Relaxed structures: WMoS2Te2

In WMoS2Te2, one Mo atom in 6 was replaced by Al or Sb. All runs used one cell of 36 atoms, in which the atoms and the lattice relaxed.

WMoS2Te2 (Cm), relaxed in r2SCAN+D3(BJ):
{"group": "Cm", "cell": {"a": 14.033, "b": 3.342, "c": 5.782, "beta": 101.42}, "sites": [["Mo", "2a", 0.4997, 0.5, 0.0148], ["S", "2a", 0.1115, 0, 0.3877], ["S", "2a", 0.3895, 0.5, 0.2839], ["Te", "2a", 0.1338, 0.5, 0.8975], ["Te", "2a", 0.3665, 0, 0.7653], ["W", "2a", 0.001, 0.5, 0.4849]]}

WMoS2Te2 (Cm), relaxed in rVV10:
{"group": "Cm", "cell": {"a": 14.123, "b": 3.399, "c": 5.871, "beta": 101.96}, "sites": [["Mo", "2a", 0.4996, 0.5, 0.015], ["S", "2a", 0.1127, 0, 0.39], ["S", "2a", 0.3884, 0.5, 0.2816], ["Te", "2a", 0.1355, 0.5, 0.9011], ["Te", "2a", 0.3647, 0, 0.7618], ["W", "2a", 0.0011, 0.5, 0.4844]]}

Al substituting for Mo in WMoS2Te2 (Cm), 1 in 6, relaxed in r2SCAN+D3(BJ):
36
Lattice="5.9968 -4.9339 5.5831 -5.9968 -4.9339 -5.5831 8.0375 -4.9339 -6.0459" pbc="T T T"
S 3.207 -9.868 -9.295
W 1.537 -8.149 -8.713
Te 6.438 -13.228 -7.423
Te 6.438 -6.507 -7.423
Te 6.43 -9.868 -7.35
Te -0.646 -8.208 -7.111
Te 3.034 -8.209 -6.457
Mo 8.014 -11.58 -5.922
Mo 8.014 -8.156 -5.922
Mo 1.005 -6.583 -5.722
Al 7.917 -4.934 -5.578
S 6.185 -11.52 -4.346
S 6.185 -8.216 -4.346
S 6.115 -4.934 -4.217
S -0.823 -6.569 -4.147
S 9.22 -11.526 -3.829
S 9.22 -8.21 -3.829
S 2.231 -9.868 -3.714
S 2.213 -6.57 -3.634
S 2.213 -3.298 -3.634
W 7.564 -9.868 -3.256
W 0.565 -8.254 -3.117
W 7.534 -6.653 -3.13
W 0.551 -4.934 -3.02
Te 5.408 -9.868 -1.562
Te 5.351 -6.594 -1.527
Te 8.992 -9.868 -0.912
Te 9.031 -6.593 -0.874
Te 1.967 -8.315 -0.719
Te 1.959 -4.934 -0.651
Te 1.967 -1.553 -0.719
Mo 7.012 -4.934 -0.198
Mo 7.002 -8.218 -0.139
S 5.174 -8.233 1.436
S 5.187 -4.934 1.354
W 6.562 -6.547 2.467

Al substituting for Mo in WMoS2Te2 (Cm), 1 in 6, relaxed in rVV10:
36
Lattice="5.9926 -5.0422 5.6218 -5.9926 -5.0422 -5.6218 8.0999 -5.0422 -6.1609" pbc="T T T"
S 3.267 -10.084 -9.438
W 1.592 -8.327 -8.833
Te 6.485 -13.48 -7.557
Te 6.485 -6.689 -7.557
Te 6.453 -10.084 -7.497
Te -0.633 -8.389 -7.209
Te 3.1 -8.39 -6.529
Mo 8.074 -11.799 -6.036
Mo 8.074 -8.37 -6.036
Mo 1.038 -6.723 -5.8
Al 7.97 -5.042 -5.731
S 6.216 -11.766 -4.437
S 6.216 -8.402 -4.437
S 6.16 -5.042 -4.321
S -0.821 -6.706 -4.21
S 9.292 -11.773 -3.907
S 9.292 -8.396 -3.907
S 2.27 -10.084 -3.738
S 2.258 -6.706 -3.681
S 2.258 -3.378 -3.681
W 7.613 -10.084 -3.329
W 0.586 -8.416 -3.166
W 7.585 -6.799 -3.211
W 0.57 -5.042 -3.062
Te 5.409 -10.084 -1.624
Te 5.36 -6.737 -1.587
Te 9.062 -10.084 -0.947
Te 9.093 -6.736 -0.907
Te 1.988 -8.458 -0.716
Te 2.006 -5.042 -0.651
Te 1.988 -1.626 -0.716
Mo 7.031 -8.403 -0.178
Mo 7.038 -5.042 -0.219
S 5.172 -8.42 1.412
S 5.183 -5.042 1.354
W 6.579 -6.711 2.456

Sb substituting for Mo in WMoS2Te2 (Cm), 1 in 6, spin-polarized, relaxed in r2SCAN+D3(BJ):
36
Lattice="5.9556 -5.0599 5.5876 -5.9556 -5.0599 -5.5876 7.9951 -5.0599 -6.0673" pbc="T T T"
S 3.175 -10.12 -9.213
W 1.538 -8.364 -8.694
Te 6.398 -13.348 -7.525
Te 6.398 -6.892 -7.525
Te 6.33 -10.12 -7.422
Te -0.622 -8.414 -7.067
Te 3.009 -8.421 -6.419
Mo 7.967 -11.706 -5.953
Mo 7.967 -8.534 -5.953
Mo 1.018 -6.715 -5.755
Sb 7.892 -5.06 -5.83
Mo 1.005 -10.12 -5.72
S 6.165 -11.812 -4.35
S 6.165 -8.427 -4.35
S -0.81 -6.679 -4.201
S 6.065 -5.06 -4.106
S 9.154 -11.817 -3.851
S 9.154 -8.423 -3.851
S 2.219 -6.684 -3.675
S 2.219 -3.436 -3.675
S 2.16 -10.12 -3.618
W 7.525 -10.12 -3.264
W 0.562 -8.334 -3.116
W 7.494 -6.816 -3.106
W 0.551 -5.06 -3.033
Te 5.37 -10.12 -1.589
Te 5.333 -6.766 -1.48
Te 8.971 -10.12 -0.949
Te 1.959 -8.32 -0.791
Te 8.964 -6.759 -0.832
Te 1.959 -1.8 -0.791
Te 2.018 -5.06 -0.676
Mo 6.974 -8.465 -0.168
S 5.146 -8.501 1.386
S 5.17 -5.06 1.469
W 6.517 -6.845 2.472

Sb substituting for Mo in WMoS2Te2 (Cm), 1 in 6, spin-polarized, relaxed in rVV10:
36
Lattice="5.953 -5.1481 5.6338 -5.953 -5.1481 -5.6338 8.0754 -5.1481 -6.2067" pbc="T T T"
S 3.254 -10.296 -9.341
W 1.601 -8.51 -8.827
Te 6.443 -13.572 -7.717
Te 6.443 -7.021 -7.717
Te 6.39 -10.296 -7.591
Te -0.604 -8.557 -7.178
Te 3.088 -8.568 -6.506
Mo 8.046 -11.915 -6.094
Mo 8.046 -8.678 -6.094
Sb 7.939 -5.148 -5.966
Mo 1.045 -10.296 -5.804
Mo 1.064 -6.829 -5.845
S 6.214 -12.02 -4.468
S 6.214 -8.572 -4.468
S -0.798 -6.789 -4.278
S 6.093 -5.148 -4.19
S 9.242 -12.029 -3.956
S 9.242 -8.564 -3.956
S 2.208 -10.296 -3.666
S 2.273 -6.797 -3.73
S 2.273 -3.5 -3.73
W 7.592 -10.296 -3.369
W 0.589 -8.471 -3.169
W 7.554 -6.935 -3.193
W 0.578 -5.148 -3.085
Te 5.395 -10.296 -1.672
Te 5.349 -6.887 -1.545
Te 9.054 -10.296 -1.004
Te 9.041 -6.877 -0.872
Te 1.999 -8.469 -0.802
Te 1.999 -1.827 -0.802
Te 2.051 -5.148 -0.672
Mo 7.017 -8.615 -0.211
S 5.155 -8.655 1.356
S 5.178 -5.148 1.452
W 6.542 -6.974 2.465
